Monoclinic Zr4PtSi4 from first principles

This crystal was built from Zr4NiSi4 (C2/m) by replacing Ni by Pt.

How was it computed?
r2SCAN: meta-GGA DFT (VASP), gave the structure
HSE06: hybrid DFT (VASP), at the r2SCAN geometry
PBEsol: plane-wave DFT (Quantum ESPRESSO), relaxed for itself
PET-OMat-S: machine-learned potential, relaxed for itself

Computing times, on virtual CPUs of a shared Intel Xeon server
Method | k-points | One run
r2SCAN (VASP) | 9×9×4 | not given
r2SCAN (GPAW) | 9×9×4 | 6 min on 8 CPUs
PBEsol (Quantum ESPRESSO) | 9×9×4 | not given
OFR2 (VASP) | 9×9×4 | not given
SCAN (VASP) | 9×9×4 | not given
HSE06 (VASP) | 8×8×4 | not given
HSE12s (VASP) | 8×8×4 | not given
PET-OMat-S | n/a | under 1 s on 1 CPU
One run is the wall time to compute the 9-atom cell from scratch, at fixed geometry with those k-points, plus any analysis of its bands, orbitals and charges, which differs between methods. HSE06 (VASP) takes its exact exchange from every second k-point along each axis.

HSE06 tends to make a metal's bands too wide and its moments too large, so a GGA is often nearer to measurement. The density of states is a broadened average over interpolated bands, and can be 20% or more from the value at the Fermi level itself.

Where are the atoms?
The crystal is monoclinic (C2/m). Its primitive cell in POSCAR format:
Zr4PtSi4
1.0
4.9502 -1.9015 -0.0318
4.9502 1.9015 -0.0318
-2.8562 0 8.2693
Si Pt Zr
4 1 4
Direct
0.3876 0.3876 0.3862
0.6124 0.6124 0.6138
0.4636 0.4636 0.1532
0.5364 0.5364 0.8468
0 0 0
0.1093 0.1093 0.383
0.8907 0.8907 0.617
0.2444 0.2444 0.8425
0.7556 0.7556 0.1575

What does the calculation predict?
Property | r2SCAN | HSE06 | PBEsol | PET-OMat-S
Formation energy (eV/atom) | −1.059 | n/a | −1.086 | −1.002
Volume per atom (Å³) | 17.26 | n/a | 16.91 | 17.39
Bulk modulus (GPa) | n/a | n/a | n/a | 147
Density of states at E_F (states/eV per atom) | 0.50 | 0.42 | 0.52 | n/a

It has no band gap in r2SCAN, and the states at the Fermi level are mainly Zr d. It has none in HSE06 or HSE12s either.

What is known of its stability?
At 0 K, PET-OMat-S finds no imaginary vibration in a supercell of 72 atoms.